Crystal record: TiNb2Ga4 (I4/mmm)

The starting structure is a calculated one from the Alexandria database (agm002244887).

How was it computed?
Our DFT code relaxed the cell in r2SCAN, with our DFT code's soft PAW datasets, plane waves to 500 eV, Gaussian smearing of 0.1 eV. That geometry also served for the hybrid HSE06 (our DFT code). A copy was also relaxed with PBEsol (our DFT code) and the machine-learned potential MACE-MPA-0.

Computing times, on virtual CPUs of a shared Intel Xeon server
Method | k-points | One run
r2SCAN (our DFT code) | 8×8×8 | 83 s on 2 CPUs
r2SCAN (GPAW) | 8×8×8 | not given
PBEsol (our DFT code) | 8×8×8 | 2 min on 1 CPU
r2SCAN+SOC (our DFT code) | 8×8×8 | 4.2 min on 1 CPU
mBEEF (VASP) | 8×8×8 | not given
HSE06 (our DFT code) | 8×8×8 | 2.1 min on 8 CPUs
MACE-MPA-0 | n/a | under 1 s on 1 CPU
PBEsol+DMFT (w2dynamics) | 8×8×8 | not given
One run is the wall time to compute the 7-atom cell from scratch, at fixed geometry with those k-points, plus any analysis of its bands, orbitals and charges, which differs between methods. DMFT's k-points and times are for primitive cells, which can have fewer atoms, and one run covers its bands and all the iterations of its loop.

HSE06 tends to make a metal's bands too wide and its moments too large, so a GGA is often nearer to measurement. The density of states is a broadened average over interpolated bands, and can be 20% or more from the value at the Fermi level itself.

What does the calculation predict?
Property | r2SCAN | HSE06 | PBEsol | MACE-MPA-0
Formation energy (eV/atom) | −0.364 | n/a | −0.357 | −0.257
Volume per atom (Å³) | 16.64 | n/a | 16.35 | 16.55
Bulk modulus (GPa) | n/a | n/a | 141 | 128
Density of states at E_F (states/eV per atom) | 0.28 | 0.20 | 0.30 | n/a
Shear modulus (GPa) | n/a | n/a | 83 | 35
Debye temperature from elasticity (K) | n/a | n/a | 436 | 286
Highest phonon at Γ (cm⁻¹) | n/a | n/a | 324 | 212

It has no band gap in r2SCAN, and the states at the Fermi level are mainly Ti d and Nb d. It has none in HSE06 either. Dynamical mean-field theory (PBEsol+DMFT in w2dynamics; U = 3 eV and J = 0.48 eV on Nb d; U = 3.7 eV and J = 0.57 eV on Ti d) describes the paramagnet at 600 K. Such results depend on U and J. The paramagnet is a Fermi liquid. It has a mass enhancement of 1.2 and no large unscreened d moment.

What is known of its stability?
At 0 K, PBEsol finds no imaginary vibration at the zone centre, though MACE-MPA-0 finds it unstable, with imaginary vibration at the zone centre (down to 94i cm⁻¹).

Where are the atoms?
The crystal is tetragonal (I4/mmm). Its primitive cell in fractional coordinates:
a, b, c = 5.357, 5.357, 5.357 Å; α, β, γ = 105.47°, 105.47°, 117.81°
Ti 0 0 0
Ga 0.299 0.299 0.5981
Ga 0.701 0.701 0.4019
Ga 0.299 0.701 0
Ga 0.701 0.299 0
Nb 0.75 0.25 0.5
Nb 0.25 0.75 0.5